Relaxed structures: MgLaPd2Zn

Films of MgLaPd2Zn with (100) faces were cut to different thicknesses. Each has the bulk's composition, and bare surfaces. The in-plane lattice was held at the bulk's, and all atoms relaxed.

The (100) surface of MgLaPd2Zn (I-4m2), 4.0 Å film, relaxed in r2SCAN:
10
Lattice="12.2085 0 0 0 4.0721 0 0 0 15.0072" pbc="T T F"
Mg 9.18 0 6.002
Pd 10.968 2.036 6.291
Pd 1.489 2.036 6.866
La 5.883 2.036 6.922
Zn 3.002 0 7
Zn 9.106 2.036 8.008
Pd 7.593 0 8.141
La 11.987 0 8.085
Pd 4.863 0 8.716
Mg 3.076 2.036 9.005

The (100) surface of MgLaPd2Zn (I-4m2), 4.0 Å film, relaxed in PBEsol:
10
Lattice="12.2267 0 0 0 4.0145 0 0 0 15.0072" pbc="T T F"
Mg 9.184 0 6.014
Pd 10.992 2.007 6.304
Pd 1.472 2.007 6.849
La 5.903 2.007 6.946
Zn 3.017 0 6.978
Zn 9.13 2.007 8.029
La 12.016 0 8.061
Pd 7.585 0 8.158
Pd 4.878 0 8.704
Mg 3.071 2.007 8.994

The (100) surface of MgLaPd2Zn (I-4m2), 6.0 Å film, relaxed in r2SCAN:
15
Lattice="12.2085 0 0 0 4.0721 0 0 0 17.0144" pbc="T T F"
Mg 9.222 0 6.438
Pd 1.415 2.036 6.426
Zn 2.949 0 6.553
Pd 10.94 2.036 6.648
La 6.054 2.036 6.692
La 0.02 0 8.507
Pd 4.708 0 8.507
Pd 7.467 0 8.507
Mg 2.956 2.036 8.507
Zn 9.148 2.036 8.507
La 6.054 2.036 10.322
Pd 10.94 2.036 10.366
Zn 2.949 0 10.462
Mg 9.222 0 10.576
Pd 1.415 2.036 10.588

The (100) surface of MgLaPd2Zn (I-4m2), 6.0 Å film, relaxed in PBEsol:
15
Lattice="12.2267 0 0 0 4.0145 0 0 0 17.0144" pbc="T T F"
Pd 1.399 2.007 6.449
Mg 9.241 0 6.454
Zn 2.957 0 6.561
La 6.062 2.007 6.714
Pd 10.973 2.007 6.716
La 0.048 0 8.507
Pd 4.726 0 8.507
Pd 7.453 0 8.507
Mg 2.964 2.007 8.507
Zn 9.131 2.007 8.507
La 6.062 2.007 10.301
Pd 10.973 2.007 10.299
Zn 2.957 0 10.453
Mg 9.241 0 10.56
Pd 1.399 2.007 10.566

The (100) surface of MgLaPd2Zn (I-4m2), 8.0 Å film, relaxed in r2SCAN:
20
Lattice="12.2085 0 0 0 4.0721 0 0 0 19.0217" pbc="T T F"
Mg 9.295 0 6.289
Pd 1.549 2.036 6.546
Pd 11.018 2.036 6.569
Zn 3.07 0 6.681
La 5.828 2.036 6.746
Pd 7.387 0 8.185
Zn 9.067 2.036 8.239
La 0.079 0 8.382
Pd 4.686 0 8.732
Mg 2.96 2.036 8.756
Mg 9.064 0 10.266
Pd 10.79 2.036 10.289
La 6.184 2.036 10.64
Zn 2.963 0 10.783
Pd 1.283 2.036 10.837
La 11.932 0 12.275
Zn 9.174 2.036 12.341
Pd 4.914 0 12.453
Pd 7.653 0 12.475
Mg 3.19 2.036 12.733

The (100) surface of MgLaPd2Zn (I-4m2), 8.0 Å film, relaxed in PBEsol:
20
Lattice="12.2267 0 0 0 4.0145 0 0 0 19.0217" pbc="T T F"
Mg 9.397 0 6.361
Pd 1.626 2.007 6.673
Zn 3.153 0 6.844
La 5.663 2.007 6.794
Pd 11.095 2.007 6.852
Pd 7.268 0 8.083
Zn 8.905 2.007 8.163
La 0.239 0 8.451
Mg 2.982 2.007 8.936
Pd 4.694 0 9.001
Pd 10.807 2.007 10.021
Mg 9.095 0 10.086
La 6.352 2.007 10.571
Zn 2.792 0 10.859
Pd 1.155 2.007 10.938
Pd 4.981 0 12.17
La 11.776 0 12.228
Zn 9.266 2.007 12.177
Pd 7.74 0 12.349
Mg 3.283 2.007 12.66
